Relaxed structures: Hf4ZrRh

A uniaxial stress strained Hf4ZrRh along [001]. Positive strain is tensile. Indices refer to the conventional cell of the ordered crystal (P4/mmm). The atoms and the rest of the lattice relaxed, so that the only stress is the imposed one.

Hf4ZrRh (P4/mmm), relaxed in r2SCAN (VASP):
{"group": "P4/mmm", "cell": {"a": 3.223, "c": 11.932}, "sites": [["Hf", "2g", 0, 0, 0.3628], ["Hf", "2h", 0.5, 0.5, 0.1904], ["Rh", "1d", 0.5, 0.5, 0.5], ["Zr", "1a", 0, 0, 0]]}

Hf4ZrRh (P4/mmm), relaxed in PBEsol (VASP):
{"group": "P4/mmm", "cell": {"a": 3.201, "c": 11.706}, "sites": [["Hf", "2g", 0, 0, 0.3616], ["Hf", "2h", 0.5, 0.5, 0.188], ["Rh", "1d", 0.5, 0.5, 0.5], ["Zr", "1a", 0, 0, 0]]}

Hf4ZrRh (P4/mmm), relaxed in r2SCAN-L (VASP):
{"group": "P4/mmm", "cell": {"a": 3.229, "c": 11.969}, "sites": [["Hf", "2g", 0, 0, 0.362], ["Hf", "2h", 0.5, 0.5, 0.1895], ["Rh", "1d", 0.5, 0.5, 0.5], ["Zr", "1a", 0, 0, 0]]}

Hf4ZrRh (P4/mmm), -1% uniaxial strain along [001], relaxed in r2SCAN (VASP):
{"group": "P4/mmm", "cell": {"a": 3.234, "c": 11.812}, "sites": [["Hf", "2g", 0, 0, 0.3625], ["Hf", "2h", 0.5, 0.5, 0.1897], ["Rh", "1d", 0.5, 0.5, 0.5], ["Zr", "1a", 0, 0, 0]]}

Hf4ZrRh (P4/mmm), -1% uniaxial strain along [001], relaxed in PBEsol (VASP):
{"group": "P4/mmm", "cell": {"a": 3.213, "c": 11.589}, "sites": [["Hf", "2g", 0, 0, 0.3613], ["Hf", "2h", 0.5, 0.5, 0.1874], ["Rh", "1d", 0.5, 0.5, 0.5], ["Zr", "1a", 0, 0, 0]]}

Hf4ZrRh (P4/mmm), -0.5% uniaxial strain along [001], relaxed in r2SCAN (VASP):
{"group": "P4/mmm", "cell": {"a": 3.228, "c": 11.872}, "sites": [["Hf", "2g", 0, 0, 0.3626], ["Hf", "2h", 0.5, 0.5, 0.19], ["Rh", "1d", 0.5, 0.5, 0.5], ["Zr", "1a", 0, 0, 0]]}

Hf4ZrRh (P4/mmm), -0.5% uniaxial strain along [001], relaxed in PBEsol (VASP):
{"group": "P4/mmm", "cell": {"a": 3.207, "c": 11.648}, "sites": [["Hf", "2g", 0, 0, 0.3615], ["Hf", "2h", 0.5, 0.5, 0.1877], ["Rh", "1d", 0.5, 0.5, 0.5], ["Zr", "1a", 0, 0, 0]]}

Hf4ZrRh (P4/mmm), +0.5% uniaxial strain along [001], relaxed in r2SCAN (VASP):
{"group": "P4/mmm", "cell": {"a": 3.217, "c": 11.991}, "sites": [["Hf", "2g", 0, 0, 0.3629], ["Hf", "2h", 0.5, 0.5, 0.1906], ["Rh", "1d", 0.5, 0.5, 0.5], ["Zr", "1a", 0, 0, 0]]}

Hf4ZrRh (P4/mmm), +0.5% uniaxial strain along [001], relaxed in PBEsol (VASP):
{"group": "P4/mmm", "cell": {"a": 3.195, "c": 11.765}, "sites": [["Hf", "2g", 0, 0, 0.3618], ["Hf", "2h", 0.5, 0.5, 0.1883], ["Rh", "1d", 0.5, 0.5, 0.5], ["Zr", "1a", 0, 0, 0]]}

Hf4ZrRh (P4/mmm), +1% uniaxial strain along [001], relaxed in r2SCAN (VASP):
{"group": "P4/mmm", "cell": {"a": 3.211, "c": 12.051}, "sites": [["Hf", "2g", 0, 0, 0.363], ["Hf", "2h", 0.5, 0.5, 0.1909], ["Rh", "1d", 0.5, 0.5, 0.5], ["Zr", "1a", 0, 0, 0]]}

Hf4ZrRh (P4/mmm), +1% uniaxial strain along [001], relaxed in PBEsol (VASP):
{"group": "P4/mmm", "cell": {"a": 3.19, "c": 11.823}, "sites": [["Hf", "2g", 0, 0, 0.3619], ["Hf", "2h", 0.5, 0.5, 0.1886], ["Rh", "1d", 0.5, 0.5, 0.5], ["Zr", "1a", 0, 0, 0]]}

Hf4ZrRh (P4/mmm), +1% uniaxial strain along [001], relaxed in r2SCAN-L (VASP):
{"group": "P4/mmm", "cell": {"a": 3.218, "c": 12.087}, "sites": [["Hf", "2g", 0, 0, 0.3622], ["Hf", "2h", 0.5, 0.5, 0.1901], ["Rh", "1d", 0.5, 0.5, 0.5], ["Zr", "1a", 0, 0, 0]]}

Hf4ZrRh (P4/mmm), +1% uniaxial strain along [001], other dimensions held, relaxed in r2SCAN (VASP):
{"group": "P4/mmm", "cell": {"a": 3.223, "c": 12.051}, "sites": [["Hf", "2g", 0, 0, 0.3632], ["Hf", "2h", 0.5, 0.5, 0.1911], ["Rh", "1d", 0.5, 0.5, 0.5], ["Zr", "1a", 0, 0, 0]]}

Hf4ZrRh (P4/mmm), +1% uniaxial strain along [001], other dimensions held, relaxed in PBEsol (VASP):
{"group": "P4/mmm", "cell": {"a": 3.201, "c": 11.823}, "sites": [["Hf", "2g", 0, 0, 0.3621], ["Hf", "2h", 0.5, 0.5, 0.1888], ["Rh", "1d", 0.5, 0.5, 0.5], ["Zr", "1a", 0, 0, 0]]}
